LaTi2NbO7 (Cmcm)

This crystal was modelled from La3NbO7 (Cmcm) by replacing 66.7% of the La by Y in an ordered pattern, then replacing Y by Ti.

Method
PBE: plane-wave DFT (VASP), gave the structure
MACE-MPA-0: machine-learned potential, relaxed for itself

Computing times, on virtual CPUs of a shared server
Method | k-points | One run
PBE (VASP) | 6×6×5 | 7.2 min on 16 CPUs
MACE-MPA-0 | n/a | under 1 s on 1 CPU
One run is the wall time to compute the 22-atom cell from scratch, at fixed geometry with those k-points, plus any analysis of its bands, orbitals and charges, which differs between methods.

A machine-learned potential finds that this structure, once disturbed, distorts and gains at least 53 meV per atom. The density of states is a broadened average over interpolated bands, and can be 20% or more from the value at the Fermi level itself. PBE often misses the gap of magnetic compounds like this one. Bulk LaTi2NbO7 was computed with parallel spins. At its relaxed geometry under PBE, one antiparallel start ends about 40 meV per magnetic atom higher, and no other order was tried.

Structure
The crystal is orthorhombic (Cmcm). Its primitive cell in extended XYZ format, in Å:
22
Lattice="5.1923 -3.5537 0 5.1923 3.5537 0 0 0 7.5014" pbc="T T T"
O 5.192 0.671 5.626
O 5.192 -0.671 1.875
O 8.708 -0.187 5.626
O 1.677 0.187 1.875
O 1.677 -0.187 5.626
O 8.708 0.187 1.875
O 6.566 -1.441 7.09
O 3.819 1.441 3.34
O 3.819 -1.441 7.09
O 6.566 1.441 3.34
O 6.566 -1.441 4.162
O 3.819 1.441 0.411
O 6.566 1.441 0.411
O 3.819 -1.441 4.162
Nb 5.192 0 0
Nb 5.192 0 3.751
Ti 7.91 1.683 5.626
Ti 2.475 -1.683 1.875
Ti 7.91 -1.683 1.875
Ti 2.475 1.683 5.626
La 0 0 3.751
La 0 0 0

Stability
At 0 K, MACE-MPA-0 finds it unstable, with imaginary vibration at the zone centre (down to 132i cm⁻¹).

Properties
Property | PBE | MACE-MPA-0
Formation energy (eV/atom) | −2.925 | −3.032
Spin moment per atom (μB) | 0.18 | n/a
Volume per atom (Å³) | 12.58 | 12.74
Density of states within 0.4 eV of E_F (states/eV per atom) | 0.51 | n/a

It has no band gap in PBE, and the states at the Fermi level are mainly Ti d and Nb d.